Computed properties of Mn3Zn2Ga (P4/mmm)

Mn3Zn2Ga was built from Mn3Zn2Al (P4/mmm; itself made from MnZn by substitution) by replacing Al by Ga.

The geometry is from PBE (VASP, 500 eV cutoff) under symmetry constraints. Values from the machine-learned potential PET-OMat-S follow a separate relaxation.

Computing times, on virtual CPUs of a shared server
Method | k-points | One run
PBE (VASP) | 13×13×3 | 2.4 min on 2 CPUs
PET-OMat-S | n/a | under 1 s on 1 CPU
One run is the wall time to compute the 6-atom cell from scratch, at fixed geometry with those k-points, plus any analysis of its bands, orbitals and charges, which differs between methods.

The density of states is a broadened average over interpolated bands, and can be 20% or more from the value at the Fermi level itself. The formation energy's elemental references include antiferromagnetic fcc Mn. Bulk Mn3Zn2Ga was computed with parallel spins. At its relaxed geometry under PBE, the lower of two antiparallel starts ends about 15 meV per magnetic atom higher, and no other order was tried.

data_Mn3Zn2Ga
_symmetry_space_group_name_H-M 'P4/mmm'
_symmetry_Int_Tables_number 123
_cell_length_a 2.738
_cell_length_b 2.738
_cell_length_c 10.795
_cell_angle_alpha 90
_cell_angle_beta 90
_cell_angle_gamma 90
loop_
_atom_site_label
_atom_site_fract_x
_atom_site_fract_y
_atom_site_fract_z
Ga1 0.5 0.5 0.5
Mn1 0 0 0.3351
Mn2 0 0 0
Zn1 0.5 0.5 0.1673

At 0 K, PET-OMat-S finds no imaginary vibration in a supercell of 24 atoms.

Property | PBE | PET-OMat-S
Formation energy (eV/atom) | −0.022 | −0.041
Spin moment per atom (μB) | 1.40 | n/a
Volume per atom (Å³) | 13.49 | 13.59
Bulk modulus (GPa) | n/a | 97
Density of states at E_F (states/eV per atom) | 0.67 | n/a

It has no band gap in PBE, and the states at the Fermi level are mainly Mn d.